Relaxed structures: Sc4IrCoNi2

In Sc4IrCoNi2, one Sc atom in 16 (8-fold site) was replaced by Ti or Hf. All runs used one cell of 32 atoms, in which the atoms and the lattice relaxed.

Sc4IrCoNi2 (R-3m), relaxed in HSE06:
{"group": "R-3m", "cell": {"a": 4.464, "c": 21.864}, "sites": [["Co", "3a", 0, 0, 0], ["Ir", "3b", 0, 0, 0.5], ["Ni", "6c", 0, 0, 0.2506], ["Sc", "6c", 0, 0, 0.1233], ["Sc", "6c", 0, 0, 0.3735]]}

Sc4IrCoNi2 (R-3m), relaxed in HISS:
{"group": "R-3m", "cell": {"a": 4.456, "c": 21.821}, "sites": [["Co", "3a", 0, 0, 0], ["Ir", "3b", 0, 0, 0.5], ["Ni", "6c", 0, 0, 0.2505], ["Sc", "6c", 0, 0, 0.1233], ["Sc", "6c", 0, 0, 0.3735]]}

Ti substituting for Sc (8-fold site) in Sc4IrCoNi2 (R-3m), 1 in 16, relaxed in r2SCAN:
{"group": "R3m", "cell": {"a": 8.901, "c": 21.781}, "sites": [["Co", "3a", 0, 0, 0.9942], ["Co", "9b", 0.1668, 0.3335, 0.3335], ["Ir", "3a", 0, 0, 0.5003], ["Ir", "9b", 0.008, 0.504, 0.5011], ["Ni", "3a", 0, 0, 0.2491], ["Ni", "3a", 0, 0, 0.7538], ["Ni", "9b", 0.0021, 0.5011, 0.7505], ["Ni", "9b", 0.1734, 0.3468, 0.5821], ["Sc", "3a", 0, 0, 0.1231], ["Sc", "3a", 0, 0, 0.3732], ["Sc", "3a", 0, 0, 0.6269], ["Sc", "9b", 0.0002, 0.5001, 0.1231], ["Sc", "9b", 0.0005, 0.5003, 0.6268], ["Sc", "9b", 0.0006, 0.5003, 0.3732], ["Sc", "9b", 0.1669, 0.3337, 0.2105], ["Ti", "3a", 0, 0, 0.8769]]}

Ti substituting for Sc (8-fold site) in Sc4IrCoNi2 (R-3m), 1 in 16, relaxed in PBEsol:
{"group": "R3m", "cell": {"a": 8.836, "c": 21.607}, "sites": [["Co", "3a", 0, 0, 0.9935], ["Co", "9b", 0.1669, 0.3338, 0.3336], ["Ir", "3a", 0, 0, 0.5003], ["Ir", "9b", 0.0075, 0.5038, 0.501], ["Ni", "3a", 0, 0, 0.2483], ["Ni", "3a", 0, 0, 0.7545], ["Ni", "9b", 0.0021, 0.5011, 0.7514], ["Ni", "9b", 0.1733, 0.3465, 0.5814], ["Sc", "3a", 0, 0, 0.1229], ["Sc", "3a", 0, 0, 0.373], ["Sc", "3a", 0, 0, 0.6271], ["Sc", "9b", 0.0003, 0.5001, 0.1229], ["Sc", "9b", 0.0004, 0.5002, 0.627], ["Sc", "9b", 0.0005, 0.5003, 0.373], ["Sc", "9b", 0.1669, 0.3337, 0.2108], ["Ti", "3a", 0, 0, 0.877]]}

Ti substituting for Sc (8-fold site) in Sc4IrCoNi2 (R-3m), 1 in 16, relaxed in HSE06:
{"group": "R3m", "cell": {"a": 8.902, "c": 21.795}, "sites": [["Co", "3a", 0, 0, 0.9952], ["Co", "9b", 0, 0.5, 0.0001], ["Ir", "3a", 0, 0, 0.5001], ["Ir", "9b", 0.0088, 0.5044, 0.5011], ["Ni", "3a", 0, 0, 0.2493], ["Ni", "3a", 0, 0, 0.7536], ["Ni", "9b", 0.0031, 0.5015, 0.7501], ["Ni", "9b", 0.1736, 0.3473, 0.5824], ["Sc", "3a", 0, 0, 0.1233], ["Sc", "3a", 0, 0, 0.3733], ["Sc", "3a", 0, 0, 0.6266], ["Sc", "9b", 0.0001, 0.5, 0.1234], ["Sc", "9b", 0.0006, 0.5003, 0.3734], ["Sc", "9b", 0.0013, 0.5006, 0.6265], ["Sc", "9b", 0.1669, 0.3338, 0.2103], ["Ti", "3a", 0, 0, 0.8765]]}

Ti substituting for Sc (8-fold site) in Sc4IrCoNi2 (R-3m), 1 in 16, relaxed in HISS:
{"group": "R3m", "cell": {"a": 8.883, "c": 21.751}, "sites": [["Co", "3a", 0, 0, 0.9957], ["Co", "9b", 0.0002, 0.5001, 0.0001], ["Ir", "3a", 0, 0, 0.5001], ["Ir", "9b", 0.009, 0.5045, 0.5012], ["Ni", "3a", 0, 0, 0.2493], ["Ni", "3a", 0, 0, 0.7535], ["Ni", "9b", 0.003, 0.5015, 0.7501], ["Ni", "9b", 0.1734, 0.3467, 0.5825], ["Sc", "3a", 0, 0, 0.1233], ["Sc", "3a", 0, 0, 0.3732], ["Sc", "3a", 0, 0, 0.6266], ["Sc", "9b", 0, 0.5, 0.1234], ["Sc", "9b", 0.0006, 0.5003, 0.3734], ["Sc", "9b", 0.0017, 0.5008, 0.6265], ["Sc", "9b", 0.1668, 0.3336, 0.2102], ["Ti", "3a", 0, 0, 0.8765]]}

Hf substituting for Sc (8-fold site) in Sc4IrCoNi2 (R-3m), 1 in 16, relaxed in r2SCAN:
{"group": "R3m", "cell": {"a": 8.934, "c": 21.861}, "sites": [["Co", "3a", 0, 0, 0.9977], ["Co", "9b", 0.1668, 0.3336, 0.3334], ["Hf", "3a", 0, 0, 0.877], ["Ir", "3a", 0, 0, 0.5002], ["Ir", "9b", 0.0027, 0.5014, 0.5003], ["Ni", "3a", 0, 0, 0.2491], ["Ni", "3a", 0, 0, 0.7514], ["Ni", "9b", 0.0022, 0.5011, 0.7502], ["Ni", "9b", 0.1687, 0.3375, 0.5832], ["Sc", "3a", 0, 0, 0.123], ["Sc", "3a", 0, 0, 0.3733], ["Sc", "3a", 0, 0, 0.6269], ["Sc", "9b", 0.0003, 0.5002, 0.3731], ["Sc", "9b", 0.0018, 0.5009, 0.1226], ["Sc", "9b", 0.1669, 0.3338, 0.2104], ["Sc", "9b", 0.1677, 0.3355, 0.9606]]}

Hf substituting for Sc (8-fold site) in Sc4IrCoNi2 (R-3m), 1 in 16, relaxed in PBEsol:
{"group": "R3m", "cell": {"a": 8.869, "c": 21.683}, "sites": [["Co", "3a", 0, 0, 0.9977], ["Co", "9b", 0.1668, 0.3336, 0.3334], ["Hf", "3a", 0, 0, 0.8772], ["Ir", "3a", 0, 0, 0.5003], ["Ir", "9b", 0.0023, 0.5011, 0.5003], ["Ni", "3a", 0, 0, 0.2484], ["Ni", "3a", 0, 0, 0.7519], ["Ni", "9b", 0.0022, 0.5011, 0.751], ["Ni", "9b", 0.1684, 0.3368, 0.5825], ["Sc", "3a", 0, 0, 0.1228], ["Sc", "3a", 0, 0, 0.3732], ["Sc", "3a", 0, 0, 0.627], ["Sc", "9b", 0.0003, 0.5002, 0.3729], ["Sc", "9b", 0.0017, 0.5009, 0.1224], ["Sc", "9b", 0.1669, 0.3338, 0.2106], ["Sc", "9b", 0.1678, 0.3356, 0.9608]]}

Hf substituting for Sc (8-fold site) in Sc4IrCoNi2 (R-3m), 1 in 16, relaxed in HSE06:
{"group": "R3m", "cell": {"a": 8.938, "c": 21.878}, "sites": [["Co", "3a", 0, 0, 0.9981], ["Co", "9b", 0.1667, 0.3334, 0.3334], ["Hf", "3a", 0, 0, 0.8768], ["Ir", "3a", 0, 0, 0.5002], ["Ir", "9b", 0.0029, 0.5015, 0.5003], ["Ni", "3a", 0, 0, 0.2494], ["Ni", "3a", 0, 0, 0.751], ["Ni", "9b", 0.0027, 0.5013, 0.7499], ["Ni", "9b", 0.1687, 0.3374, 0.5836], ["Sc", "3a", 0, 0, 0.1232], ["Sc", "3a", 0, 0, 0.3735], ["Sc", "3a", 0, 0, 0.6266], ["Sc", "9b", 0.0004, 0.5002, 0.3733], ["Sc", "9b", 0.0018, 0.5009, 0.1228], ["Sc", "9b", 0.167, 0.3339, 0.2101], ["Sc", "9b", 0.1677, 0.3354, 0.9604]]}

Hf substituting for Sc (8-fold site) in Sc4IrCoNi2 (R-3m), 1 in 16, relaxed in HISS:
{"group": "R3m", "cell": {"a": 8.92, "c": 21.833}, "sites": [["Co", "3a", 0, 0, 0.9982], ["Co", "9b", 0, 0.5, 0], ["Hf", "3a", 0, 0, 0.8768], ["Ir", "3a", 0, 0, 0.5001], ["Ir", "9b", 0.0029, 0.5015, 0.5003], ["Ni", "3a", 0, 0, 0.2494], ["Ni", "3a", 0, 0, 0.751], ["Ni", "9b", 0.0027, 0.5013, 0.7499], ["Ni", "9b", 0.1688, 0.3375, 0.5836], ["Sc", "3a", 0, 0, 0.1232], ["Sc", "3a", 0, 0, 0.3736], ["Sc", "3a", 0, 0, 0.6266], ["Sc", "9b", 0.0003, 0.5001, 0.3733], ["Sc", "9b", 0.0017, 0.5009, 0.1228], ["Sc", "9b", 0.167, 0.3339, 0.2101], ["Sc", "9b", 0.1676, 0.3353, 0.9603]]}
